Relaxed structures: Co5Ni7

In Co5Ni7, every Co atom was replaced by Mn, Fe or Pd. Each began in the structure of Co5Ni7, and the atoms and the lattice relaxed within its symmetry.

Co5Ni7 (Cmmm), spin-polarized, relaxed in PBEsol:
{"group": "Cmmm", "cell": {"a": 4.891, "b": 14.69, "c": 3.469}, "sites": [["Co", "2a", 0, 0, 0], ["Co", "4f", 0.25, 0.25, 0.5], ["Co", "4i", 0, 0.1669, 0], ["Ni", "2b", 0, 0.5, 0], ["Ni", "4i", 0, 0.3319, 0], ["Ni", "8q", 0.2482, 0.0833, 0.5]]}

Co5Ni7 (Cmmm), spin-polarized, relaxed in HSE06:
{"group": "Cmmm", "cell": {"a": 5.034, "b": 14.955, "c": 3.615}, "sites": [["Co", "2a", 0, 0, 0], ["Co", "4f", 0.25, 0.25, 0.5], ["Co", "4i", 0, 0.1644, 0], ["Ni", "2b", 0, 0.5, 0], ["Ni", "4i", 0, 0.334, 0], ["Ni", "8q", 0.2481, 0.4168, 0.5]]}

Mn5Ni7 (Cmmm), spin-polarized, relaxed in PBEsol (doubtful):
{"group": "Cmmm", "cell": {"a": 4.977, "b": 15.018, "c": 3.457}, "sites": [["Mn", "2a", 0, 0, 0], ["Mn", "4f", 0.25, 0.25, 0.5], ["Mn", "4i", 0, 0.1703, 0], ["Ni", "2b", 0, 0.5, 0], ["Ni", "4i", 0, 0.3337, 0], ["Ni", "8q", 0.248, 0.4166, 0.5]]}

Fe5Ni7 (Cmmm), spin-polarized, relaxed in HSE06:
{"group": "Cmmm", "cell": {"a": 5.124, "b": 15.125, "c": 3.614}, "sites": [["Fe", "2a", 0, 0, 0], ["Fe", "4f", 0.25, 0.25, 0.5], ["Fe", "4i", 0, 0.1654, 0], ["Ni", "2b", 0, 0.5, 0], ["Ni", "4i", 0, 0.3387, 0], ["Ni", "8q", 0.2385, 0.4173, 0.5]]}

Pd5Ni7 (Cmmm), held on the lattice of Co5Ni7, spin-polarized, relaxed in r2SCAN:
{"group": "Cmmm", "cell": {"a": 4.907, "b": 14.742, "c": 3.512}, "sites": [["Ni", "2b", 0, 0.5, 0], ["Ni", "4i", 0, 0.3421, 0], ["Ni", "8q", 0.2355, 0.4203, 0.5], ["Pd", "2a", 0, 0, 0], ["Pd", "4f", 0.25, 0.25, 0.5], ["Pd", "4i", 0, 0.1637, 0]]}

Pd5Ni7 (Cmmm), held on the lattice of Co5Ni7, spin-polarized, relaxed in PBEsol:
{"group": "Cmmm", "cell": {"a": 4.891, "b": 14.69, "c": 3.469}, "sites": [["Ni", "2b", 0, 0.5, 0], ["Ni", "4i", 0, 0.3417, 0], ["Ni", "8q", 0.2359, 0.4201, 0.5], ["Pd", "2a", 0, 0, 0], ["Pd", "4f", 0.25, 0.25, 0.5], ["Pd", "4i", 0, 0.1635, 0]]}
